Tetragonal Ca2ZrPbO6 from first principles

Ca2ZrPbO6 was derived from Ba2TiPbO6 (P4/mmm; itself made from BaTiO3 by substitution) by replacing Ti by Zr, then replacing Ba by Ca.

How was it computed?
PBEsol: plane-wave DFT (VASP), gave the structure
SevenNet-l3i5: machine-learned potential, relaxed for itself

Computing times, on virtual CPUs of a shared server
Method | k-points | One run
PBEsol (VASP) | 7×7×3 | 1.9 min on 1 CPU
SevenNet-l3i5 | n/a | under 1 s on 1 CPU
One run is the wall time to compute the 10-atom cell from scratch, at fixed geometry with those k-points, plus any analysis of its bands, orbitals and charges, which differs between methods.

A machine-learned potential finds that this structure, once disturbed, distorts and gains at least 236 meV per atom. Spin-orbit coupling is left out of the properties listed below, though the crystal holds Pb.

What does the calculation predict?
Property | PBEsol | SevenNet-l3i5
Band gap (eV) | 0.89 | n/a
Formation energy (eV/atom) | −2.389 | −2.264
Volume per atom (Å³) | 14.23 | 14.83
Harmonic-mean electron mass (m_e) | 0.238 | n/a
Highest TO phonon at Γ (cm⁻¹) | 785 | 733

In PBEsol the gap is indirect; the valence edge is mainly O p; the conduction edge is mainly Pb s and O p.

What is known of its stability?
At 0 K, PBEsol finds it unstable, with imaginary vibration at the zone centre (down to 179i cm⁻¹).

Where are the atoms?
data_Ca2ZrPbO6
_symmetry_space_group_name_H-M 'P4/mmm'
_symmetry_Int_Tables_number 123
_cell_length_a 4.152
_cell_length_b 4.152
_cell_length_c 8.253
_cell_angle_alpha 90
_cell_angle_beta 90
_cell_angle_gamma 90
loop_
_atom_site_label
_atom_site_fract_x
_atom_site_fract_y
_atom_site_fract_z
O1 0 0.5 0
O2 0 0 0.2454
O3 0 0.5 0.5
Zr1 0 0 0
Ca1 0.5 0.5 0.2465
Pb1 0 0 0.5

Zr has 6 O at 2.03 to 2.08 Å; Pb has 6 O at 2.08 to 2.10 Å.